Relaxed structures: C10H4O2S4

In C10H4O2S4, every S atom was replaced by Se or Te. Each began in the structure of C10H4O2S4, and the atoms and the lattice relaxed within its symmetry.

C10H4O2S4 (P-1), relaxed in HSE06+D3 (VASP):
{"group": "P-1", "cell": {"a": 7.386, "b": 8.217, "c": 9.494, "alpha": 82.28, "beta": 79.25, "gamma": 71.7}, "sites": [["C", "2i", 0.2336, 0.8322, 0.2208], ["C", "2i", 0.2417, 0.0025, 0.1491], ["C", "2i", 0.2468, 0.7317, 0.9842], ["C", "2i", 0.2473, 0.701, 0.1421], ["C", "2i", 0.2541, 0.0313, 0.9916], ["C", "2i", 0.2558, 0.8998, 0.9117], ["C", "2i", 0.2618, 0.1897, 0.9226], ["C", "2i", 0.2674, 0.9272, 0.7632], ["C", "2i", 0.2742, 0.2158, 0.7742], ["C", "2i", 0.2782, 0.0845, 0.6943], ["H", "2i", 0.2575, 0.2921, 0.9848], ["H", "2i", 0.2675, 0.8235, 0.7039], ["H", "2i", 0.2805, 0.3398, 0.722], ["H", "2i", 0.2887, 0.1055, 0.5784], ["O", "2i", 0.239, 0.1139, 0.2237], ["O", "2i", 0.2391, 0.6165, 0.9184], ["S", "2i", 0.1401, 0.6324, 0.4972], ["S", "2i", 0.2188, 0.8417, 0.4047], ["S", "2i", 0.2519, 0.4888, 0.195], ["S", "2i", 0.3485, 0.4449, 0.3863]]}

C10H4O2S4 (P-1), relaxed in rVV10 (our DFT code):
{"group": "P-1", "cell": {"a": 7.177, "b": 8.171, "c": 9.392, "alpha": 82.59, "beta": 79.31, "gamma": 70.79}, "sites": [["C", "2i", 0.2339, 0.8322, 0.2237], ["C", "2i", 0.2408, 0.0042, 0.1517], ["C", "2i", 0.2466, 0.7287, 0.9831], ["C", "2i", 0.2478, 0.6983, 0.1431], ["C", "2i", 0.2535, 0.0325, 0.9918], ["C", "2i", 0.256, 0.8984, 0.9101], ["C", "2i", 0.2604, 0.1929, 0.9214], ["C", "2i", 0.268, 0.9257, 0.7588], ["C", "2i", 0.2735, 0.2185, 0.7703], ["C", "2i", 0.279, 0.0847, 0.6887], ["H", "2i", 0.2545, 0.2977, 0.9845], ["H", "2i", 0.2679, 0.8202, 0.6987], ["H", "2i", 0.2791, 0.344, 0.7175], ["H", "2i", 0.2899, 0.1054, 0.5708], ["O", "2i", 0.2369, 0.1183, 0.2285], ["O", "2i", 0.2384, 0.6114, 0.9152], ["S", "2i", 0.1346, 0.6308, 0.509], ["S", "2i", 0.2186, 0.8439, 0.4124], ["S", "2i", 0.2528, 0.4814, 0.1959], ["S", "2i", 0.3557, 0.4335, 0.3937]]}

C10H4O2S4 (P-1), relaxed in r2SCAN+D3(BJ) (our DFT code):
{"group": "P-1", "cell": {"a": 7.156, "b": 8.178, "c": 9.377, "alpha": 82.5, "beta": 79.86, "gamma": 70.79}, "sites": [["C", "2i", 0.2344, 0.832, 0.2221], ["C", "2i", 0.242, 0.0031, 0.1502], ["C", "2i", 0.246, 0.7298, 0.9824], ["C", "2i", 0.2478, 0.6993, 0.142], ["C", "2i", 0.254, 0.0311, 0.991], ["C", "2i", 0.2552, 0.8986, 0.9098], ["C", "2i", 0.2617, 0.1903, 0.921], ["C", "2i", 0.2664, 0.9258, 0.7594], ["C", "2i", 0.2742, 0.2159, 0.7708], ["C", "2i", 0.2781, 0.0836, 0.6897], ["H", "2i", 0.2571, 0.2935, 0.9841], ["H", "2i", 0.2653, 0.8215, 0.6998], ["H", "2i", 0.2805, 0.3403, 0.718], ["H", "2i", 0.2885, 0.1044, 0.5725], ["O", "2i", 0.2378, 0.6141, 0.9153], ["O", "2i", 0.2393, 0.1156, 0.2258], ["S", "2i", 0.1359, 0.6329, 0.5032], ["S", "2i", 0.2203, 0.8422, 0.4091], ["S", "2i", 0.252, 0.4849, 0.1949], ["S", "2i", 0.3526, 0.4376, 0.3912]]}

C10H4O2S4 (P-1), relaxed in r2SCAN+rVV10 (our DFT code):
{"group": "P-1", "cell": {"a": 7.098, "b": 8.161, "c": 9.371, "alpha": 82.61, "beta": 80.13, "gamma": 70.69}, "sites": [["C", "2i", 0.2346, 0.8315, 0.2208], ["C", "2i", 0.2428, 0.0027, 0.1489], ["C", "2i", 0.2446, 0.7292, 0.9811], ["C", "2i", 0.2473, 0.6986, 0.1407], ["C", "2i", 0.2544, 0.0306, 0.9896], ["C", "2i", 0.2546, 0.898, 0.9085], ["C", "2i", 0.2625, 0.19, 0.9198], ["C", "2i", 0.2653, 0.9252, 0.758], ["C", "2i", 0.2746, 0.2156, 0.7695], ["C", "2i", 0.2778, 0.083, 0.6883], ["H", "2i", 0.2583, 0.2935, 0.983], ["H", "2i", 0.263, 0.8207, 0.6984], ["H", "2i", 0.2813, 0.3402, 0.7167], ["H", "2i", 0.2881, 0.1037, 0.5709], ["O", "2i", 0.2349, 0.6135, 0.9141], ["O", "2i", 0.241, 0.1152, 0.2245], ["S", "2i", 0.1352, 0.6328, 0.5014], ["S", "2i", 0.2209, 0.8421, 0.4078], ["S", "2i", 0.2515, 0.4838, 0.1933], ["S", "2i", 0.3538, 0.4365, 0.3899]]}

C10H4O2Se4 (P-1), relaxed in r2SCAN+rVV10 (our DFT code):
{"group": "P-1", "cell": {"a": 7.196, "b": 8.274, "c": 9.877, "alpha": 83.11, "beta": 80.88, "gamma": 72.59}, "sites": [["C", "2i", 0.2331, 0.8487, 0.2011], ["C", "2i", 0.2346, 0.7441, 0.9771], ["C", "2i", 0.2425, 0.7166, 0.1278], ["C", "2i", 0.2473, 0.0135, 0.1303], ["C", "2i", 0.2498, 0.9071, 0.905], ["C", "2i", 0.2564, 0.0385, 0.9797], ["C", "2i", 0.2601, 0.93, 0.7624], ["C", "2i", 0.2683, 0.1933, 0.9115], ["C", "2i", 0.2777, 0.0831, 0.6946], ["C", "2i", 0.2796, 0.215, 0.7691], ["H", "2i", 0.2528, 0.827, 0.707], ["H", "2i", 0.269, 0.296, 0.9695], ["H", "2i", 0.2888, 0.1009, 0.5833], ["H", "2i", 0.29, 0.3355, 0.7166], ["O", "2i", 0.2153, 0.6303, 0.9162], ["O", "2i", 0.2543, 0.1246, 0.1999], ["Se", "2i", 0.1167, 0.6437, 0.5014], ["Se", "2i", 0.2148, 0.8766, 0.3923], ["Se", "2i", 0.2513, 0.4846, 0.1777], ["Se", "2i", 0.3752, 0.4376, 0.3872]]}

C10H4O2Se4 (P-1), held on the lattice of C10H4O2S4, relaxed in HSE06+D3 (VASP):
{"group": "P-1", "cell": {"a": 7.384, "b": 8.214, "c": 9.512, "alpha": 82.29, "beta": 79.67, "gamma": 71.53}, "sites": [["C", "2i", 0.2325, 0.8461, 0.2014], ["C", "2i", 0.2332, 0.7491, 0.968], ["C", "2i", 0.2405, 0.7165, 0.1241], ["C", "2i", 0.2479, 0.0134, 0.1294], ["C", "2i", 0.2515, 0.9137, 0.8945], ["C", "2i", 0.2589, 0.0426, 0.973], ["C", "2i", 0.2635, 0.9402, 0.7465], ["C", "2i", 0.2751, 0.1981, 0.9032], ["C", "2i", 0.2845, 0.0938, 0.6769], ["C", "2i", 0.2882, 0.2231, 0.7555], ["H", "2i", 0.2557, 0.8382, 0.6888], ["H", "2i", 0.2779, 0.2991, 0.964], ["H", "2i", 0.2974, 0.1142, 0.5611], ["H", "2i", 0.302, 0.3446, 0.7027], ["O", "2i", 0.2111, 0.6386, 0.9038], ["O", "2i", 0.2539, 0.1224, 0.2034], ["Se", "2i", 0.1211, 0.6338, 0.5112], ["Se", "2i", 0.2141, 0.8685, 0.3993], ["Se", "2i", 0.2467, 0.4838, 0.1749], ["Se", "2i", 0.3742, 0.431, 0.3864]]}

C10H4O2Se4 (P-1), held on the lattice of C10H4O2S4, relaxed in rVV10 (our DFT code):
{"group": "P-1", "cell": {"a": 7.179, "b": 8.171, "c": 9.391, "alpha": 82.58, "beta": 79.3, "gamma": 70.78}, "sites": [["C", "2i", 0.2312, 0.7535, 0.9613], ["C", "2i", 0.2315, 0.8516, 0.199], ["C", "2i", 0.2383, 0.7206, 0.119], ["C", "2i", 0.2465, 0.0204, 0.128], ["C", "2i", 0.2517, 0.9192, 0.8882], ["C", "2i", 0.259, 0.05, 0.9694], ["C", "2i", 0.2661, 0.9461, 0.7373], ["C", "2i", 0.2762, 0.207, 0.8983], ["C", "2i", 0.29, 0.1005, 0.6665], ["C", "2i", 0.2921, 0.2316, 0.7476], ["H", "2i", 0.2575, 0.843, 0.6785], ["H", "2i", 0.2784, 0.3098, 0.96], ["H", "2i", 0.3059, 0.1205, 0.5485], ["H", "2i", 0.3077, 0.3541, 0.6949], ["O", "2i", 0.2082, 0.6416, 0.8939], ["O", "2i", 0.2509, 0.1315, 0.2057], ["Se", "2i", 0.1116, 0.6357, 0.5199], ["Se", "2i", 0.21, 0.8764, 0.4024], ["Se", "2i", 0.2466, 0.4818, 0.169], ["Se", "2i", 0.3863, 0.4286, 0.3856]]}

C10H4O2Se4 (P-1), held on the lattice of C10H4O2S4, relaxed in r2SCAN+D3(BJ) (our DFT code):
{"group": "P-1", "cell": {"a": 7.156, "b": 8.173, "c": 9.382, "alpha": 82.49, "beta": 80.15, "gamma": 70.7}, "sites": [["C", "2i", 0.2309, 0.7507, 0.964], ["C", "2i", 0.2325, 0.8477, 0.201], ["C", "2i", 0.2393, 0.7174, 0.1218], ["C", "2i", 0.2482, 0.0157, 0.1296], ["C", "2i", 0.2506, 0.9157, 0.8911], ["C", "2i", 0.2592, 0.045, 0.9715], ["C", "2i", 0.2632, 0.9424, 0.7411], ["C", "2i", 0.2763, 0.2011, 0.901], ["C", "2i", 0.2867, 0.096, 0.6708], ["C", "2i", 0.2904, 0.2259, 0.7512], ["H", "2i", 0.2534, 0.8403, 0.6829], ["H", "2i", 0.2794, 0.3024, 0.9627], ["H", "2i", 0.301, 0.1162, 0.5537], ["H", "2i", 0.3055, 0.3475, 0.6983], ["O", "2i", 0.2076, 0.6404, 0.8977], ["O", "2i", 0.2545, 0.1252, 0.2054], ["Se", "2i", 0.1151, 0.6359, 0.5141], ["Se", "2i", 0.2144, 0.8701, 0.4018], ["Se", "2i", 0.2461, 0.4827, 0.1716], ["Se", "2i", 0.3792, 0.4276, 0.3873]]}

C10H4O2Se4 (P-1), held on the lattice of C10H4O2S4, relaxed in r2SCAN+rVV10 (our DFT code):
{"group": "P-1", "cell": {"a": 7.105, "b": 8.162, "c": 9.367, "alpha": 82.61, "beta": 80.0, "gamma": 70.67}, "sites": [["C", "2i", 0.2298, 0.7491, 0.9648], ["C", "2i", 0.2336, 0.846, 0.202], ["C", "2i", 0.2397, 0.7157, 0.1226], ["C", "2i", 0.2488, 0.0143, 0.1307], ["C", "2i", 0.2491, 0.9145, 0.892], ["C", "2i", 0.2586, 0.0438, 0.9725], ["C", "2i", 0.2604, 0.9415, 0.7419], ["C", "2i", 0.275, 0.2003, 0.9021], ["C", "2i", 0.2838, 0.0954, 0.6715], ["C", "2i", 0.2879, 0.2255, 0.7521], ["H", "2i", 0.2493, 0.8393, 0.6838], ["H", "2i", 0.2784, 0.3019, 0.9641], ["H", "2i", 0.2974, 0.1158, 0.554], ["H", "2i", 0.3024, 0.3477, 0.6993], ["O", "2i", 0.2058, 0.6388, 0.8983], ["O", "2i", 0.2556, 0.1239, 0.2068], ["Se", "2i", 0.1143, 0.6348, 0.5148], ["Se", "2i", 0.2166, 0.8685, 0.4029], ["Se", "2i", 0.2467, 0.4807, 0.1718], ["Se", "2i", 0.381, 0.4253, 0.3875]]}
